Relaxed structures: NiTiO3

One point defect at a time was put into NiTiO3: O vacancy; Ti vacancy; Ni vacancy. The perfect cell has 40 atoms. Its lattice was held, and the atoms relaxed.

A neutral O vacancy in NiTiO3 (R-3), 40-atom cell, spin-polarized, not the ground state, relaxed in PBEsol:
39
Lattice="-5.0026 2.8883 -4.5171 5.0026 2.8883 -4.5171 0 -5.7765 -4.5171" pbc="T T T"
Ti 0.141 -0.031 -11.549
O -0.71 -1.375 -10.188
O 1.573 0.057 -10.186
O -0.811 1.311 -10.18
Ni 2.488 -1.455 -9.258
Ni -2.495 -1.432 -9.239
Ni -0.016 2.881 -9.244
Ni 0 -0.003 -8.816
O 3.374 -2.819 -7.868
O -1.687 -2.738 -7.866
O -4.04 -1.48 -7.876
O -1.774 -0.075 -7.872
O -1.576 2.836 -7.916
O 0.744 4.221 -7.887
O 0.969 -1.471 -7.837
O 3.184 -0.083 -7.764
O 0.801 1.541 -7.841
Ti -2.535 1.456 -7.099
Ti 2.523 1.55 -7.09
Ti -0.012 -2.882 -7.046
Ti 2.634 -1.667 -6.664
Ti -2.46 -1.395 -6.475
Ti -0.034 2.859 -6.493
O -0.739 -4.233 -5.657
O 1.541 -2.823 -5.663
O -0.786 -1.519 -5.657
O -3.252 0.102 -5.683
O -0.973 1.483 -5.68
O 3.982 1.486 -5.676
O 1.669 2.701 -5.652
O -3.324 2.771 -5.683
Ni 0.038 0.064 -4.706
Ni 2.402 1.367 -4.379
Ni -0.013 -2.874 -4.294
Ni -2.503 1.469 -4.338
O 0.783 -1.272 -3.384
O 0.719 1.37 -3.369
O -1.587 0.013 -3.337
Ti -0.01 0.005 -1.94

A neutral Ti vacancy in NiTiO3 (R-3), 40-atom cell, spin-polarized, not the ground state, relaxed in PBEsol:
{"group": "R3", "cell": {"a": 10.005, "c": 13.551}, "sites": [["Ni", "3a", 0, 0, 0.3499], ["Ni", "3a", 0, 0, 0.663], ["Ni", "9b", 0.0007, 0.4971, 0.3428], ["Ni", "9b", 0.1658, 0.3355, 0.985], ["O", "9b", 0.0054, 0.173, 0.5881], ["O", "9b", 0.0092, 0.1583, 0.2457], ["O", "9b", 0.0104, 0.8348, 0.0811], ["O", "9b", 0.0117, 0.8446, 0.7441], ["O", "9b", 0.0149, 0.6805, 0.5804], ["O", "9b", 0.016, 0.3421, 0.0872], ["O", "9b", 0.1523, 0.4658, 0.5891], ["O", "9b", 0.1568, 0.6747, 0.0868], ["Ti", "3a", 0, 0, 0.1395], ["Ti", "9b", 0.1693, 0.3418, 0.1884], ["Ti", "9b", 0.1762, 0.8156, 0.4784]]}

A neutral Ni vacancy in NiTiO3 (R-3), 40-atom cell, spin-polarized, not the ground state, relaxed in PBEsol:
{"group": "R3", "cell": {"a": 10.005, "c": 13.551}, "sites": [["Ni", "3a", 0, 0, 0.6535], ["Ni", "9b", 0.1671, 0.8324, 0.6815], ["Ni", "9b", 0.1678, 0.3364, 0.9873], ["O", "9b", 0.004, 0.6554, 0.2509], ["O", "9b", 0.0125, 0.1817, 0.5807], ["O", "9b", 0.0149, 0.341, 0.0818], ["O", "9b", 0.0162, 0.8397, 0.0843], ["O", "9b", 0.1507, 0.6805, 0.0852], ["O", "9b", 0.1538, 0.1521, 0.7531], ["O", "9b", 0.1624, 0.0015, 0.2406], ["O", "9b", 0.169, 0.4898, 0.584], ["Ti", "3a", 0, 0, 0.1575], ["Ti", "3a", 0, 0, 0.8597], ["Ti", "9b", 0.0009, 0.5008, 0.8559], ["Ti", "9b", 0.0046, 0.5053, 0.1418]]}
